Relaxed structures: Ca2CdO3

In Ca2CdO3, one O atom in 12 (next to 3 Ca and 3 Cd) was replaced by N, F or Cl. All runs used one cell of 24 atoms, in which the atoms and the lattice relaxed.

Ca2CdO3 (P-3m1), relaxed in SCAN (VASP):
{"group": "P-3m1", "cell": {"a": 3.39, "c": 8.159}, "sites": [["Ca", "2d", "1/3", "2/3", 0.6699], ["Cd", "1a", 0, 0, 0], ["O", "1b", 0, 0, 0.5], ["O", "2d", "1/3", "2/3", 0.1669]]}

N substituting for O (next to 3 Ca and 3 Cd) in Ca2CdO3 (P-3m1), 1 in 12, spin-polarized, relaxed in r2SCAN (VASP) (doubtful: the run may have ended in a false, metastable or unconverged electronic or spin state):
{"group": "P3m1", "cell": {"a": 6.798, "c": 8.217}, "sites": [["Ca", "1a", 0, 0, 0.3287], ["Ca", "1c", "2/3", "1/3", 0.6708], ["Ca", "3d", 0.1678, 0.3356, 0.6666], ["Ca", "3d", 0.5003, 0.0006, 0.329], ["Cd", "1b", "1/3", "2/3", 0.0011], ["Cd", "3d", 0.3308, 0.1654, 0.9994], ["N", "1a", 0, 0, 0.8448], ["O", "1b", "1/3", "2/3", 0.5], ["O", "1c", "2/3", "1/3", 0.1608], ["O", "3d", 0.0008, 0.5004, 0.8329], ["O", "3d", 0.1683, 0.3366, 0.1706], ["O", "3d", 0.3344, 0.1672, 0.4994]]}

N substituting for O (next to 3 Ca and 3 Cd) in Ca2CdO3 (P-3m1), 1 in 12, spin-polarized, relaxed in PBEsol (VASP):
{"group": "P3m1", "cell": {"a": 6.772, "c": 8.118}, "sites": [["Ca", "1a", 0, 0, 0.3292], ["Ca", "1c", "2/3", "1/3", 0.6714], ["Ca", "3d", 0.1679, 0.3357, 0.6681], ["Ca", "3d", 0.5004, 0.0008, 0.3288], ["Cd", "1b", "1/3", "2/3", 0.0007], ["Cd", "3d", 0.3294, 0.1647, 0.9979], ["N", "1a", 0, 0, 0.8449], ["O", "1b", "1/3", "2/3", 0.4999], ["O", "1c", "2/3", "1/3", 0.1596], ["O", "3d", 0.0013, 0.5007, 0.8319], ["O", "3d", 0.1682, 0.3364, 0.1717], ["O", "3d", 0.3342, 0.1671, 0.4997]]}

F substituting for O (next to 3 Ca and 3 Cd) in Ca2CdO3 (P-3m1), 1 in 12, relaxed in r2SCAN (VASP):
{"group": "P3m1", "cell": {"a": 6.83, "c": 8.287}, "sites": [["Ca", "1a", 0, 0, 0.3301], ["Ca", "1c", "2/3", "1/3", 0.6715], ["Ca", "3d", 0.1706, 0.3412, 0.6646], ["Ca", "3d", 0.5001, 0.0002, 0.3314], ["Cd", "1b", "1/3", "2/3", 0.0005], ["Cd", "3d", 0.3436, 0.1718, 0.0085], ["F", "1a", 0, 0, 0.799], ["O", "1b", "1/3", "2/3", 0.5009], ["O", "1c", "2/3", "1/3", 0.1763], ["O", "3d", 0.0001, 0.5, 0.8309], ["O", "3d", 0.1669, 0.3338, 0.1703], ["O", "3d", 0.3326, 0.1663, 0.5015]]}

F substituting for O (next to 3 Ca and 3 Cd) in Ca2CdO3 (P-3m1), 1 in 12, relaxed in PBEsol (VASP):
{"group": "P3m1", "cell": {"a": 6.796, "c": 8.22}, "sites": [["Ca", "1a", 0, 0, 0.3298], ["Ca", "1c", "2/3", "1/3", 0.6714], ["Ca", "3d", 0.1705, 0.3411, 0.6647], ["Ca", "3d", 0.5001, 0.0002, 0.3312], ["Cd", "1b", "1/3", "2/3", 0.0003], ["Cd", "3d", 0.3443, 0.1722, 0.0088], ["F", "1a", 0, 0, 0.7987], ["O", "1b", "1/3", "2/3", 0.5011], ["O", "1c", "2/3", "1/3", 0.1781], ["O", "3d", 0.1668, 0.3335, 0.1706], ["O", "3d", 0.3325, 0.1663, 0.5013], ["O", "3d", 0.5001, 0.0002, 0.8302]]}

Cl substituting for O (next to 3 Ca and 3 Cd) in Ca2CdO3 (P-3m1), 1 in 12, spin-polarized, relaxed in r2SCAN (VASP):
{"group": "P3m1", "cell": {"a": 6.906, "c": 8.409}, "sites": [["Ca", "1a", 0, 0, 0.3246], ["Ca", "1c", "2/3", "1/3", 0.6694], ["Ca", "3d", 0.0032, 0.5016, 0.3306], ["Ca", "3d", 0.1753, 0.3506, 0.6542], ["Cd", "1b", "1/3", "2/3", 0.9942], ["Cd", "3d", 0.3714, 0.1857, 0.0155], ["Cl", "1a", 0, 0, 0.848], ["O", "1b", "1/3", "2/3", 0.4943], ["O", "1c", "2/3", "1/3", 0.1983], ["O", "3d", 0.0056, 0.5028, 0.8216], ["O", "3d", 0.1673, 0.3346, 0.1683], ["O", "3d", 0.3292, 0.1646, 0.5003]]}

Cl substituting for O (next to 3 Ca and 3 Cd) in Ca2CdO3 (P-3m1), 1 in 12, spin-polarized, relaxed in PBEsol (VASP):
{"group": "P3m1", "cell": {"a": 6.87, "c": 8.334}, "sites": [["Ca", "1a", 0, 0, 0.3243], ["Ca", "1c", "2/3", "1/3", 0.6692], ["Ca", "3d", 0.0033, 0.5017, 0.33], ["Ca", "3d", 0.1752, 0.3503, 0.6542], ["Cd", "1b", "1/3", "2/3", 0.9944], ["Cd", "3d", 0.3713, 0.1857, 0.0149], ["Cl", "1a", 0, 0, 0.8486], ["O", "1b", "1/3", "2/3", 0.495], ["O", "1c", "2/3", "1/3", 0.1991], ["O", "3d", 0.0047, 0.5023, 0.8213], ["O", "3d", 0.1673, 0.3345, 0.1689], ["O", "3d", 0.329, 0.1645, 0.5004]]}

Cl substituting for O (next to 3 Ca and 3 Cd) in Ca2CdO3 (P-3m1), 1 in 12, spin-polarized, relaxed in SCAN (VASP):
{"group": "P3m1", "cell": {"a": 6.888, "c": 8.382}, "sites": [["Ca", "1a", 0, 0, 0.3242], ["Ca", "1c", "2/3", "1/3", 0.6689], ["Ca", "3d", 0.003, 0.5015, 0.3309], ["Ca", "3d", 0.1751, 0.3503, 0.6542], ["Cd", "1b", "1/3", "2/3", 0.993], ["Cd", "3d", 0.372, 0.186, 0.0154], ["Cl", "1a", 0, 0, 0.8479], ["O", "1b", "1/3", "2/3", 0.4947], ["O", "1c", "2/3", "1/3", 0.199], ["O", "3d", 0.0054, 0.5027, 0.8214], ["O", "3d", 0.1673, 0.3347, 0.1685], ["O", "3d", 0.3294, 0.1647, 0.5004]]}
